Relaxed structures: SnSiGe2

In SnSiGe2, one Ge atom in 16 (site 8 of 8) was replaced by As, Sb or Bi. All runs used one cell of 32 atoms, in which the atoms and the lattice relaxed.

As substituting for Ge (site 8 of 8) in SnSiGe2 (P1), 1 in 16, relaxed in r2SCAN:
32
Lattice="0.0004 8.2771 -0.0006 -0.6545 -4.1391 7.1731 13.4346 -2.0687 -0.0559" pbc="T T T"
Sn 13.41 -2.069 -0.025
Sn 13.395 2.07 -0.027
Ge 2.561 0.001 0.419
As 2.612 4.137 0.393
Si 9.923 0.005 0.85
Si 9.927 4.132 0.851
Ge 12.326 -0.01 1.149
Ge 12.329 4.149 1.152
Sn 6.504 -2.067 1.784
Sn 6.493 2.068 1.781
Ge 9.132 -2.071 1.896
Ge 9.114 2.07 1.892
Si 3.11 0 2.746
Si 3.091 4.138 2.779
Ge 5.51 4.14 3.043
Ge 5.518 0 3.056
Si 13.09 0.004 3.439
Si 13.093 4.135 3.441
Ge 2.075 -2.055 3.613
Ge 2.075 2.054 3.612
Sn 9.722 2.07 4.449
Sn 9.726 -2.07 4.462
Ge 12.372 -2.069 4.526
Ge 12.359 2.07 4.536
Si 6.248 -4.138 5.36
Si 6.272 0 5.362
Ge 8.665 -4.141 5.665
Ge 8.68 0.003 5.668
Sn 2.803 -2.132 6.174
Sn 2.805 2.13 6.176
Ge 5.415 -2.061 6.357
Ge 5.419 2.062 6.358

As substituting for Ge (site 8 of 8) in SnSiGe2 (P1), 1 in 16, relaxed in PBEsol:
32
Lattice="0.0005 8.2644 0.0004 -0.652 -4.1319 7.1576 13.401 -2.0653 -0.0545" pbc="T T T"
Sn 13.377 -2.066 -0.017
Sn 13.369 2.068 -0.02
Ge 2.559 0.002 0.423
As 2.615 4.131 0.389
Si 9.889 0.007 0.849
Si 9.894 4.125 0.85
Ge 12.287 -0.009 1.145
Ge 12.291 4.143 1.151
Sn 6.485 -2.063 1.782
Sn 6.47 2.065 1.78
Ge 9.112 -2.068 1.895
Ge 9.088 2.067 1.891
Si 3.107 0 2.748
Si 3.084 4.132 2.776
Ge 5.496 4.135 3.041
Ge 5.508 -0.001 3.058
Si 13.051 0.004 3.43
Si 13.055 4.13 3.434
Ge 2.065 -2.051 3.594
Ge 2.065 2.05 3.595
Sn 9.706 2.069 4.443
Sn 9.71 -2.067 4.458
Ge 12.351 -2.065 4.522
Ge 12.339 2.067 4.532
Si 6.233 -4.131 5.35
Si 6.262 0.001 5.356
Ge 8.644 -4.135 5.653
Ge 8.664 0.005 5.657
Sn 2.793 -2.131 6.151
Sn 2.795 2.131 6.154
Ge 5.403 -2.058 6.342
Ge 5.407 2.06 6.344

Sb substituting for Ge (site 8 of 8) in SnSiGe2 (P1), 1 in 16, relaxed in r2SCAN:
32
Lattice="-0.0001 8.3082 -0.0014 -0.6569 -4.1553 7.2173 13.4874 -2.0772 -0.0563" pbc="T T T"
Sn 13.467 -2.077 -0.028
Sn 13.3 2.076 -0.049
Ge 2.577 0 0.419
Sb 2.61 4.152 0.376
Si 9.953 -0.004 0.863
Si 9.948 4.157 0.856
Ge 12.353 -0.032 1.172
Ge 12.351 4.185 1.168
Sn 6.501 -2.076 1.796
Sn 6.513 2.075 1.798
Ge 9.128 -2.078 1.897
Ge 9.144 2.077 1.903
Si 3.123 0 2.761
Si 3.142 4.153 2.904
Ge 5.536 0.001 3.08
Ge 5.566 4.153 3.101
Si 13.143 0.006 3.463
Si 13.14 4.148 3.462
Ge 2.082 -2.061 3.639
Ge 2.082 2.06 3.636
Sn 9.75 -2.075 4.462
Ge 12.395 -2.076 4.533
Sn 9.763 2.073 4.471
Ge 12.404 2.076 4.564
Si 6.333 -4.155 5.409
Si 6.3 0.001 5.394
Ge 8.741 -4.155 5.706
Ge 8.717 0 5.7
Sn 2.868 -2.223 6.16
Sn 2.863 2.217 6.157
Ge 5.474 -2.083 6.397
Ge 5.467 2.082 6.393

Sb substituting for Ge (site 8 of 8) in SnSiGe2 (P1), 1 in 16, relaxed in PBEsol:
32
Lattice="0.0002 8.2955 0.0005 -0.6542 -4.1473 7.1964 13.4559 -2.0736 -0.0541" pbc="T T T"
Sn 13.436 -2.073 -0.019
Sn 13.28 2.074 -0.041
Ge 2.573 -0.001 0.425
Sb 2.62 4.146 0.373
Si 9.92 -0.003 0.862
Si 9.915 4.15 0.856
Ge 12.316 -0.031 1.168
Ge 12.314 4.18 1.166
Sn 6.479 -2.073 1.792
Sn 6.492 2.074 1.797
Ge 9.105 -2.075 1.892
Ge 9.121 2.075 1.9
Si 3.121 0.001 2.764
Si 3.134 4.147 2.903
Ge 5.527 0.002 3.08
Ge 5.553 4.148 3.1
Si 13.108 0.005 3.454
Si 13.103 4.144 3.455
Ge 2.07 -2.056 3.615
Ge 2.071 2.056 3.614
Sn 9.732 -2.07 4.451
Ge 12.373 -2.072 4.524
Sn 9.749 2.072 4.462
Ge 12.388 2.073 4.558
Si 6.324 -4.147 5.398
Si 6.294 0.001 5.386
Ge 8.726 -4.147 5.69
Ge 8.703 0.002 5.685
Sn 2.857 -2.225 6.13
Sn 2.855 2.223 6.129
Ge 5.461 -2.079 6.379
Ge 5.458 2.08 6.375

Bi substituting for Ge (site 8 of 8) in SnSiGe2 (P1), 1 in 16, relaxed in r2SCAN:
32
Lattice="-0.0008 8.3236 0.0004 -0.6578 -4.1614 7.2366 13.5023 -2.0822 -0.0579" pbc="T T T"
Sn 13.263 2.08 -0.056
Sn 13.479 -2.081 -0.032
Ge 2.58 -0.001 0.414
Bi 2.62 4.159 0.374
Si 9.962 -0.012 0.872
Si 9.948 4.17 0.861
Ge 12.361 -0.038 1.18
Ge 12.352 4.199 1.173
Sn 6.513 2.081 1.803
Sn 6.49 6.243 1.801
Ge 9.118 -2.083 1.901
Ge 9.149 2.08 1.907
Si 3.128 0.002 2.764
Si 3.16 4.161 2.968
Ge 5.54 0.003 3.088
Ge 5.585 4.159 3.131
Si 13.159 0.007 3.473
Si 13.15 4.154 3.47
Ge 2.084 -2.065 3.646
Ge 2.085 2.066 3.645
Sn 9.755 -2.074 4.465
Ge 12.401 -2.078 4.538
Sn 9.773 2.073 4.48
Ge 12.417 2.078 4.575
Si 6.374 -4.163 5.431
Si 6.301 0.002 5.406
Ge 8.777 -4.163 5.724
Ge 8.722 0.001 5.715
Sn 2.89 -2.261 6.15
Sn 2.883 2.257 6.149
Ge 5.492 -2.094 6.411
Ge 5.483 2.094 6.408

Bi substituting for Ge (site 8 of 8) in SnSiGe2 (P1), 1 in 16, relaxed in PBEsol:
32
Lattice="-0.0005 8.3084 0.0009 -0.6558 -4.1534 7.215 13.4729 -2.078 -0.0564" pbc="T T T"
Sn 13.451 -2.077 -0.023
Sn 13.243 2.076 -0.048
Ge 2.576 0 0.421
Bi 2.632 4.153 0.367
Si 9.929 -0.011 0.87
Si 9.917 4.162 0.86
Ge 12.324 -0.04 1.178
Ge 12.316 4.192 1.171
Sn 6.493 2.079 1.802
Sn 6.466 6.23 1.798
Ge 9.093 -2.08 1.893
Ge 9.128 2.076 1.903
Si 3.127 0.002 2.766
Si 3.152 4.154 2.964
Ge 5.532 0.003 3.089
Ge 5.571 4.151 3.131
Si 13.126 0.005 3.463
Si 13.116 4.148 3.461
Ge 2.071 -2.059 3.619
Ge 2.073 2.06 3.618
Sn 9.739 -2.069 4.452
Ge 12.38 -2.074 4.529
Sn 9.761 2.07 4.469
Ge 12.401 2.074 4.568
Si 6.37 -4.155 5.421
Si 6.297 0.001 5.398
Ge 8.767 -4.154 5.708
Ge 8.71 0.001 5.7
Sn 2.879 -2.267 6.117
Sn 2.876 2.267 6.115
Ge 5.48 -2.091 6.392
Ge 5.474 2.091 6.388
